Relaxed structures: Cu2ZnSnS4

In Cu2ZnSnS4, one Cu atom in 8 (site 1 of 2) was replaced by Sc, Zr or Hf. All runs used one cell of 32 atoms, in which the atoms and the lattice relaxed.

Sc substituting for Cu (site 1 of 2) in Cu2ZnSnS4 (I-4), 1 in 8, relaxed in r2SCAN (VASP):
{"group": "I-4", "cell": {"a": 7.773, "c": 21.809}, "sites": [["Cu", "2b", 0, 0, 0.5], ["Cu", "2c", 0, 0.5, 0.25], ["Cu", "2d", 0, 0.5, 0.75], ["Cu", "8g", 0.2458, 0.7476, 0.6246], ["S", "8g", 0.0084, 0.739, 0.0638], ["S", "8g", 0.0132, 0.7547, 0.5595], ["S", "8g", 0.0217, 0.2538, 0.8094], ["S", "8g", 0.0273, 0.2517, 0.3081], ["Sc", "2a", 0, 0, 0], ["Sn", "8g", 0.237, 0.2453, 0.6321], ["Zn", "4e", 0, 0, 0.2485], ["Zn", "4f", 0, 0.5, 0.5043]]}

Sc substituting for Cu (site 1 of 2) in Cu2ZnSnS4 (I-4), 1 in 8, relaxed in PBEsol (VASP):
{"group": "I-4", "cell": {"a": 7.718, "c": 21.647}, "sites": [["Cu", "2b", 0, 0, 0.5], ["Cu", "2c", 0, 0.5, 0.25], ["Cu", "2d", 0, 0.5, 0.75], ["Cu", "8g", 0.247, 0.7471, 0.6236], ["S", "8g", 0.0083, 0.7389, 0.0639], ["S", "8g", 0.0147, 0.7559, 0.5591], ["S", "8g", 0.0258, 0.2545, 0.8088], ["S", "8g", 0.0311, 0.2532, 0.3079], ["Sc", "2a", 0, 0, 0], ["Sn", "8g", 0.2361, 0.246, 0.633], ["Zn", "4e", 0, 0, 0.249], ["Zn", "4f", 0, 0.5, 0.5044]]}

Zr substituting for Cu (site 1 of 2) in Cu2ZnSnS4 (I-4), 1 in 8, relaxed in r2SCAN (VASP):
{"group": "I-4", "cell": {"a": 7.755, "c": 22.081}, "sites": [["Cu", "2b", 0, 0, 0.5], ["Cu", "2c", 0, 0.5, 0.25], ["Cu", "2d", 0, 0.5, 0.75], ["Cu", "8g", 0.241, 0.7446, 0.6276], ["S", "8g", 0.0124, 0.2557, 0.8098], ["S", "8g", 0.016, 0.7557, 0.56], ["S", "8g", 0.0201, 0.7403, 0.0623], ["S", "8g", 0.0286, 0.2499, 0.3063], ["Sn", "8g", 0.2378, 0.759, 0.3698], ["Zn", "4e", 0, 0, 0.2466], ["Zn", "4f", 0, 0.5, 0.5066], ["Zr", "2a", 0, 0, 0]]}

Zr substituting for Cu (site 1 of 2) in Cu2ZnSnS4 (I-4), 1 in 8, relaxed in PBEsol (VASP):
{"group": "I-4", "cell": {"a": 7.705, "c": 21.9}, "sites": [["Cu", "2b", 0, 0, 0.5], ["Cu", "2c", 0, 0.5, 0.25], ["Cu", "2d", 0, 0.5, 0.75], ["Cu", "8g", 0.2426, 0.7443, 0.6268], ["S", "8g", 0.0163, 0.2562, 0.8091], ["S", "8g", 0.0177, 0.7573, 0.5597], ["S", "8g", 0.0207, 0.7397, 0.0623], ["S", "8g", 0.0321, 0.2518, 0.3061], ["Sn", "8g", 0.2386, 0.7592, 0.3692], ["Zn", "4e", 0, 0, 0.2474], ["Zn", "4f", 0, 0.5, 0.5072], ["Zr", "2a", 0, 0, 0]]}

Hf substituting for Cu (site 1 of 2) in Cu2ZnSnS4 (I-4), 1 in 8, relaxed in r2SCAN (VASP):
{"group": "I-4", "cell": {"a": 7.762, "c": 22.064}, "sites": [["Cu", "2b", 0, 0, 0.5], ["Cu", "2c", 0, 0.5, 0.25], ["Cu", "2d", 0, 0.5, 0.75], ["Cu", "8g", 0.2414, 0.7434, 0.6265], ["Hf", "2a", 0, 0, 0], ["S", "8g", 0.0132, 0.7568, 0.5603], ["S", "8g", 0.0164, 0.2548, 0.8091], ["S", "8g", 0.0199, 0.7431, 0.0605], ["S", "8g", 0.0313, 0.2511, 0.3068], ["Sn", "8g", 0.2397, 0.7575, 0.3684], ["Zn", "4e", 0, 0, 0.248], ["Zn", "4f", 0, 0.5, 0.5087]]}

Hf substituting for Cu (site 1 of 2) in Cu2ZnSnS4 (I-4), 1 in 8, relaxed in PBEsol (VASP):
{"group": "I-4", "cell": {"a": 7.718, "c": 21.81}, "sites": [["Cu", "2b", 0, 0, 0.5], ["Cu", "2c", 0, 0.5, 0.25], ["Cu", "2d", 0, 0.5, 0.75], ["Cu", "8g", 0.2436, 0.256, 0.8758], ["Hf", "2a", 0, 0, 0], ["S", "8g", 0.013, 0.7579, 0.5597], ["S", "8g", 0.0161, 0.7421, 0.0612], ["S", "8g", 0.0242, 0.2551, 0.8084], ["S", "8g", 0.0366, 0.2529, 0.307], ["Sn", "8g", 0.2401, 0.242, 0.6337], ["Zn", "4e", 0, 0, 0.2487], ["Zn", "4f", 0, 0.5, 0.5083]]}
